Relaxed structures: HfZrN2

The Zr and Hf atoms of HfZrN2 were arranged in different patterns on the sites that they share. All patterns used one cell of 16 atoms with 8 of these sites, and the atoms and the lattice relaxed.

HfZrN2 (P2/m), relaxed in PBE (VASP):
{"group": "P2/m", "cell": {"a": 3.225, "b": 3.232, "c": 4.564, "beta": 90.07}, "sites": [["Hf", "1b", 0, 0.5, 0], ["N", "1d", 0.5, 0, 0], ["N", "1f", 0, 0.5, 0.5], ["Zr", "1g", 0.5, 0, 0.5]]}

HfZrN2 (Cm), relaxed in PBE (VASP):
{"group": "Cm", "cell": {"a": 11.19, "b": 6.462, "c": 5.587, "beta": 109.49}, "sites": [["Hf", "2a", 0.1382, 0.5, 0.7498], ["Hf", "2a", 0.3866, 0, 0.2447], ["Hf", "4b", 0.3875, 0.251, 0.7467], ["N", "2a", 0.0087, 0, 0.9889], ["N", "2a", 0.0091, 0.5, 0.9906], ["N", "2a", 0.2634, 0.5, 0.507], ["N", "2a", 0.2687, 0, 0.5011], ["N", "4b", 0.0106, 0.2593, 0.5005], ["N", "4b", 0.2643, 0.2501, 0.9934], ["Zr", "2a", 0.1364, 0, 0.7427], ["Zr", "2a", 0.3889, 0.5, 0.2503], ["Zr", "4b", 0.1373, 0.248, 0.2472]]}
